Relaxed structures: B2PN

A uniaxial stress strained a sheet of B2PN along a shortest lattice vector. Positive strain is tensile. The atoms and the rest of the lattice relaxed, so that the only stress is the imposed one.

A sheet of B2PN, -1.6% uniaxial strain along a shortest lattice vector, relaxed in PBE (GPAW):
4
Lattice="0 -5.0739 0 2.7883 0 0 0 0 13" pbc="T T F"
P 1.394 -4.206 6.5
B 1.394 -2.334 6.5
N 0 -1.687 6.5
B 0 -0.229 6.5

A sheet of B2PN, -0.8% uniaxial strain along a shortest lattice vector, relaxed in PBE (GPAW):
4
Lattice="0 -5.0638 0 2.811 0 0 0 0 13" pbc="T T F"
P 1.406 -4.2 6.5
B 1.406 -2.329 6.5
N 0 -1.684 6.5
B 0 -0.226 6.5

A sheet of B2PN, +0.8% uniaxial strain along a shortest lattice vector, relaxed in PBE (GPAW):
4
Lattice="0 -5.0442 0 2.8563 0 0 0 0 13" pbc="T T F"
P 1.428 -4.188 6.5
B 1.428 -2.32 6.5
N 0 -1.678 6.5
B 0 -0.221 6.5

A sheet of B2PN, +1.6% uniaxial strain along a shortest lattice vector, relaxed in PBE (GPAW):
4
Lattice="0 -5.0346 0 2.879 0 0 0 0 13" pbc="T T F"
P 1.44 -4.182 6.5
B 1.44 -2.315 6.5
N 0 -1.675 6.5
B 0 -0.218 6.5

A sheet of B2PN, +1.6% uniaxial strain along a shortest lattice vector, other dimensions held, relaxed in PBE (GPAW):
4
Lattice="0 -5.054 0 2.879 0 0 0 0 13" pbc="T T F"
P 1.44 -4.199 6.5
B 1.44 -2.325 6.5
N 0 -1.68 6.5
B 0 -0.22 6.5
